Computed properties of RuCu4Al5 (P4/m)

This crystal was derived from IrCu4Al5 (P4/m; itself made from AlCu by substitution) by replacing Ir by Ru.

The geometry is from r2SCAN (our DFT code, 500 eV cutoff) under symmetry constraints. Values from PBEsol (our DFT code) and LDA (VASP) follow a separate relaxation.

Computing times, on virtual CPUs of a shared AMD EPYC server
Method | k-points | One run
r2SCAN (our DFT code) | 5×5×11 | 50 s on 1 CPU
PBEsol (our DFT code) | 5×5×11 | 24 s on 1 CPU
LDA (VASP) | 5×5×11 | not given
OFR2 (VASP) | 5×5×11 | not given
HSE06 (our DFT code) | 5×5×10 | 50 s on 6 CPUs
One run is the wall time to compute the 10-atom cell from scratch, at fixed geometry with those k-points, plus any analysis of its bands, orbitals and charges, which differs between methods.

The resistivity is only the part that phonons cause in a perfect, ordered crystal, by the Boltzmann equation with harmonic phonons and no thermal expansion. In tests, half of 74 compounds measured 1.1 to 2 times r2SCAN's value, or 1.2 to 2.1 times PBEsol's, in part from their defects. A quarter measured more, carbides often several times as much, and a few about a third less than was computed. The mean over directions is the inverse of the mean conductivity, and is near a polycrystal's value.

The crystal is tetragonal (P4/m). Its primitive cell in fractional coordinates:
a, b, c = 6.53, 6.53, 3.038 Å; α, β, γ = 90°, 90°, 90°
Al 0.7989 0.5981 0
Al 0.4019 0.7989 0
Al 0 0 0
Al 0.5981 0.2011 0
Al 0.2011 0.4019 0
Cu 0.6994 0.9006 0.5
Cu 0.3006 0.0994 0.5
Cu 0.9006 0.3006 0.5
Cu 0.0994 0.6994 0.5
Ru 0.5 0.5 0.5

Formation energy (eV/atom): r2SCAN gives −0.381, PBEsol gives −0.350, LDA gives −0.359
Volume per atom (Å³): r2SCAN gives 12.96, PBEsol gives 12.91, LDA gives 12.61
Resistivity from phonons at 300 K (mean over directions), in μΩ cm: r2SCAN gives 11.9, PBEsol gives 12.8
Bulk modulus (GPa): PBEsol gives 150

It has no band gap in r2SCAN. It has none in HSE06 either.

At 0 K, r2SCAN finds no imaginary vibration in a supercell of 160 atoms.